Crystal record: Ag3Cu2Al3 (R3m)

The starting structure is that of Al (Fm-3m), with 1/4 of the Al replaced by Cu and 3/8 of the Al replaced by Ag in one ordered arrangement.

Our DFT code relaxed the cell in r2SCAN, with our DFT code's soft PAW datasets, plane waves to 500 eV, Gaussian smearing of 0.1 eV. A copy was also relaxed with PBEsol (our DFT code) and the machine-learned potential PET-MAD-S 1.6.

Computing times, on virtual CPUs of a shared AMD EPYC server
Method | k-points | One run
r2SCAN (our DFT code) | 14×14×14 | 3.5 min on 2 CPUs
r2SCAN (VASP) | 14×14×14 | not given
PBEsol (our DFT code) | 14×14×14 | 2.9 min on 2 CPUs
r2SCAN (our DFT code, second run) | 14×14×14 | 2.9 min on 4 CPUs
HSE06 (our DFT code) | 13×13×13 | 2.1 min on 16 CPUs
HSE12s (our DFT code) | 13×13×13 | 2.2 min on 16 CPUs
PET-MAD-S 1.6 | n/a | under 1 s on 1 CPU
One run is the wall time to compute the 8-atom cell from scratch, at fixed geometry with those k-points, plus any analysis of its bands, orbitals and charges, which differs between methods.

The density of states is a broadened average over interpolated bands, and can be 20% or more from the value at the Fermi level itself.

The crystal is trigonal (R3m). Its primitive cell in JSON:
{"lattice_angstrom": [[-2.834, 0.0, 0.0], [1.417, -2.4543, 0.0], [1.417, 0.8181, 17.6392]], "species": ["Al", "Al", "Al", "Cu", "Cu", "Ag", "Ag", "Ag"], "fractional": [[0.0028, 0.0014, 0.0043], [0.7559, 0.378, 0.1339], [0.2503, 0.6252, 0.8755], [0.4956, 0.7478, 0.2435], [0.75, 0.875, 0.6249], [0.2444, 0.1222, 0.3667], [0.0028, 0.5014, 0.5042], [0.4981, 0.249, 0.7471]]}

Property | Method and value
Formation energy (eV/atom) | r2SCAN gives 0.034, PBEsol gives 0.019, PET-MAD-S 1.6 gives 0.039
Volume per atom (Å³) | r2SCAN gives 15.34, PBEsol gives 15.13, PET-MAD-S 1.6 gives 15.37
Bulk modulus (GPa) | PBEsol gives 112, PET-MAD-S 1.6 gives 98
Density of states at E_F (states/eV per atom) | r2SCAN gives 0.27, PBEsol gives 0.29
Shear modulus (GPa) | PBEsol gives 41, PET-MAD-S 1.6 gives 41

It has no band gap in r2SCAN. It has none in HSE06 or HSE12s either.

At 0 K, PBEsol finds no imaginary vibration at the zone centre. In r2SCAN it is unstable against its elements.